Rh2Ni2Mg3In (Fmmm)

This crystal was modelled from RhNiZn2 (P4/mmm) by replacing Zn by Mg, then replacing 25% of the Mg by In in an ordered pattern.

Method
The geometry is from r2SCAN (our DFT code, 500 eV cutoff) under symmetry constraints. Values from the hybrid HSE06 (our DFT code) and PBEsol (our DFT code) follow a separate relaxation.

Computing times, on virtual CPUs of a shared AMD EPYC server
Method | k-points | One run
r2SCAN (our DFT code) | 9×9×9 | 1.7 min on 1 CPU
PBEsol (our DFT code) | 9×9×9 | 69 s on 1 CPU
HSE06 (our DFT code) | 7×7×7 | 2.9 min on 6 CPUs
RPA@r2SCAN (VASP) | n/a | not given
One run is the wall time to compute the 8-atom cell from scratch, at fixed geometry with those k-points, plus any analysis of its bands, orbitals and charges, which differs between methods. The RPA's time for a cell covers about twenty starts of its program, on the primitive cell and several k-meshes, which count as one run.

The properties listed below are for a state with no moment on Ni. HSE06 tends to make a metal's bands too wide and its moments too large, so a GGA is often nearer to measurement. The density of states is a broadened average over interpolated bands, and can be 20% or more from the value at the Fermi level itself.

Properties
Property | r2SCAN | HSE06 | PBEsol
Formation energy (eV/atom) | −0.375 | −0.502 | −0.339
Volume per atom (Å³) | 14.61 | 14.59 | 14.48
Bulk modulus (GPa) | n/a | 125 | 128
Density of states within 0.4 eV of E_F (states/eV per atom) | 0.29 | 0.18 | 0.31
Shear modulus (GPa) | n/a | 72 | 68
Debye temperature from elasticity (K) | n/a | 426 | 416

It has no band gap in r2SCAN. It has none in HSE06 either. Local-orbital PBEsol in the program CP2K disagrees on the formation energy, giving −0.165 eV/atom.

Stability
At 0 K, r2SCAN finds no imaginary vibration at the zone centre. Its r2SCAN energy of mixing from RhNiMg2 and RhNiIn2 in the P4/mmm structure is −67 meV/atom. The RPA's numerical error is about 5 meV per atom in a crystal with a clear gap and 15 in one without, or at times three times that, so it doesn't resolve smaller differences. Its formation energies count from magnetic elements whose own energies can be 0.1 to 0.2 eV per atom off. In RPA@r2SCAN (VASP), at the r2SCAN geometry, this crystal's formation energy from the elements is −0.376 eV/atom, and its energy of mixing from RhNiMg2 and RhNiIn2 in the P4/mmm structure is −50.9 meV/atom.

Structure
data_Rh2Ni2Mg3In
_symmetry_space_group_name_H-M 'Fmmm'
_symmetry_Int_Tables_number 69
_cell_length_a 6.257
_cell_length_b 8.579
_cell_length_c 8.709
_cell_angle_alpha 90
_cell_angle_beta 90
_cell_angle_gamma 90
loop_
_atom_site_label
_atom_site_fract_x
_atom_site_fract_y
_atom_site_fract_z
Ni1 0.25 0.25 0
In1 0 0 0
Mg1 0 0 0.5
Mg2 0 0.25 0.25
Rh1 0.25 0 0.25